Al6BP7 (R3m)

The starting structure is that of AlP (F-43m), with 1/7 of the Al replaced by B in one ordered arrangement.

Method
The geometry is from r2SCAN (our DFT code, 500 eV cutoff) under symmetry constraints. Single-point runs followed with the hybrid HSE06 (our DFT code).

Computing times, on virtual CPUs of a shared AMD EPYC server
Method | k-points | One run
r2SCAN (our DFT code) | 8×8×8 | 2 min on 1 CPU
TPSS (VASP) | 8×8×8 | not given
TASK (VASP) | 8×8×8 | not given
LC-ωPBE (VASP) | 4×4×4 | not given
HSE06 (our DFT code) | 8×8×8 | 73 s on 16 CPUs
One run is the wall time to compute the 14-atom cell from scratch, at fixed geometry with those k-points, plus any analysis of its bands, orbitals and charges, which differs between methods.

The formation energy's elemental references include orthorhombic P. For the thermal conductivity, force constants were fitted to randomly displaced supercells, with k-meshes of their own, for the phonons' Boltzmann equation with three-phonon, four-phonon and isotope scattering. The crystal is perfect, ordered and at its 0 K volume, and conduction and scattering by electrons are left out. With r2SCAN or PBEsol, half of about 90 measured crystals came within a fifth and nine in ten within a factor of 2, not counting the softest and most anharmonic, for which no value is given. Where vibrations are sensitive to thermal motion, as here, PBEsol has typically come out a sixth too low. A random alloy can conduct several times less than an ordered one, and tens of times less if its masses differ widely. A learned potential lacks long-range dipole forces, and is typically 10 to 25% from DFT. A review of the runs doubts the band gap from LC-ωPBE (VASP), as the result may have an error that comes from the set-up or the analysis. A review of the runs doubts the band gap from LC-ωPBE (VASP), as the k-mesh, or the interpolation on it, may be too coarse.

Structure
The crystal is trigonal, R3m (No. 160, hexagonal axes), with a = 3.790 Å, c = 65.386 Å. Its sites are B 3a (0, 0, 0.2844); Al 3a (0, 0, 0.9968), 3a (0, 0, 0.7123), 3a (0, 0, 0.4279), 3a (0, 0, 0.1435), 3a (0, 0, 0.8591), 3a (0, 0, 0.5747); P 3a (0, 0, 0.6761), 3a (0, 0, 0.3917), 3a (0, 0, 0.1073), 3a (0, 0, 0.8229), 3a (0, 0, 0.5385), 3a (0, 0, 0.2542), 3a (0, 0, 0.9605).

Stability
At 0 K, r2SCAN finds no imaginary vibration at the zone centre.

Properties
Property | r2SCAN | HSE06
Band gap (eV) | 1.31 | 1.82
Formation energy (eV/atom) | −0.580 | n/a
Volume per atom (Å³) | 19.36 | n/a
Mean lattice thermal conductivity at 300 K (W/(m K)) | 16.8 | n/a

In r2SCAN the gap is direct; the valence edge is mainly P p; the conduction edge is mainly B s and P s. LC-ωPBE typically makes a semiconductor's gap 4.5 eV too wide. The hybrid LC-ωPBE in the program VASP disagrees on the band gap, giving 10.82 eV. PBEsol in our DFT code disagrees on the formation energy, giving −0.431 eV/atom.